CrPtAs (P-62m)

CrPtAs was derived from CrNiAs (P-62m) by replacing Ni by Pt.

Method
PBE: plane-wave DFT, gave the structure
SevenNet-0: machine-learned potential, relaxed for itself

Computing times, on virtual CPUs of a shared Intel Xeon (Granite Rapids) server
Method | k-points | One run
PBE | 6×6×9 | 79 s on 6 CPUs
r2SCAN | 6×6×9 | 3.3 min on 2 CPUs
SevenNet-0 | n/a | under 1 s on 1 CPU
One run is the wall time to compute the 9-atom cell from scratch, at fixed geometry with those k-points, plus any analysis of its bands, orbitals and charges, which differs between methods.

The density of states is a broadened average over interpolated bands, and can be 20% or more from the value at the Fermi level itself. The orbitals' densities at the program's own Fermi level add up to more than the PBE density of states. Two such values in three are over 10% too low, and some by half. Bulk CrPtAs was computed with parallel spins. At its relaxed geometry under PBE, the lower of two antiparallel starts ends about 95 meV per magnetic atom higher, and no other order was tried.

Structure
The crystal is hexagonal (P-62m). Its primitive cell in POSCAR format:
CrPtAs
1.0
-3.378 -5.8509 0
6.7561 0 0
0 0 3.6288
Cr Pt As
3 3 3
Direct
0.3863 0.3863 0.5
0.6137 0 0.5
0 0.6137 0.5
0.7187 0.7187 0
0 0.2813 0
0.2813 0 0
0.6667 0.3333 0
0.3333 0.6667 0
0 0 0.5

Stability
At 0 K, SevenNet-0 finds it unstable against strain.

Properties
Method | Formation energy (eV/atom) | Spin moment per atom (μB) | Volume per atom (Å³) | Density of states at E_F (states/eV per atom)
PBE | −0.119 | 1.06 | 15.94 | 0.27
SevenNet-0 | −0.191 | n/a | 16.72 | n/a

It has no band gap in PBE, and the states at the Fermi level are mainly Cr d and Pt d.